Relaxed structures: Ta3NbSi4C8

One point defect at a time was put into Ta3NbSi4C8: Si vacancy; Ta vacancy (site 2 of 2); Si-on-Ta antisite (site 2 of 2). The perfect cell has 32 atoms. Its lattice was held, and the atoms relaxed.

A neutral Si vacancy in Ta3NbSi4C8 (I-4m2), 32-atom cell, relaxed in PBEsol (GPAW):
{"group": "C2", "cell": {"a": 9.059, "b": 9.059, "c": 9.548, "beta": 90.0}, "sites": [["C", "4c", 0.1232, 0.6243, 0.3882], ["C", "4c", 0.1238, 0.3737, 0.1102], ["C", "4c", 0.1238, 0.3743, 0.6115], ["C", "4c", 0.1247, 0.629, 0.8903], ["C", "4c", 0.1251, 0.8746, 0.6114], ["C", "4c", 0.1254, 0.1253, 0.3891], ["C", "4c", 0.1382, 0.134, 0.8704], ["C", "4c", 0.1422, 0.8647, 0.1305], ["Nb", "4c", 0.2484, 0.5013, 0.7503], ["Si", "2a", 0, 0.5018, 0], ["Si", "2b", 0, 0.0003, 0.5], ["Si", "2b", 0, 0.499, 0.5], ["Si", "4c", 0.2483, 0.2496, 0.9956], ["Si", "4c", 0.2499, 0.7496, 0.4978], ["Ta", "4c", 0.0011, 0.2476, 0.7506], ["Ta", "4c", 0.0019, 0.7528, 0.2489], ["Ta", "4c", 0.2487, 0.4987, 0.2499]]}

A neutral Ta vacancy (site 2 of 2) in Ta3NbSi4C8 (I-4m2), 32-atom cell, relaxed in PBEsol (GPAW):
{"group": "P-4m2", "cell": {"a": 6.406, "c": 9.548}, "sites": [["C", "4j", 0, 0.2501, 0.8617], ["C", "4j", 0, 0.2647, 0.3586], ["C", "4k", 0.2517, 0.5, 0.1349], ["C", "4k", 0.2532, 0.5, 0.6377], ["Nb", "1a", 0, 0, 0], ["Nb", "1c", 0.5, 0.5, 0.5], ["Si", "8l", 0.2429, 0.2502, 0.2538], ["Ta", "1b", 0.5, 0.5, 0], ["Ta", "2g", 0, 0.5, 0.4981], ["Ta", "2g", 0, 0.5, 0.999]]}

A neutral Si-on-Ta antisite (site 2 of 2) in Ta3NbSi4C8 (I-4m2), 32-atom cell, relaxed in PBEsol (GPAW):
{"group": "P-4m2", "cell": {"a": 6.406, "c": 9.548}, "sites": [["C", "4j", 0, 0.2343, 0.3724], ["C", "4j", 0, 0.2513, 0.8617], ["C", "4k", 0.2459, 0.5, 0.6366], ["C", "4k", 0.2497, 0.5, 0.1423], ["Nb", "1a", 0, 0, 0], ["Nb", "1c", 0.5, 0.5, 0.5], ["Si", "1d", 0, 0, 0.5], ["Si", "8l", 0.2475, 0.2477, 0.7475], ["Ta", "1b", 0.5, 0.5, 0], ["Ta", "2g", 0, 0.5, 0.0017], ["Ta", "2g", 0, 0.5, 0.4976]]}
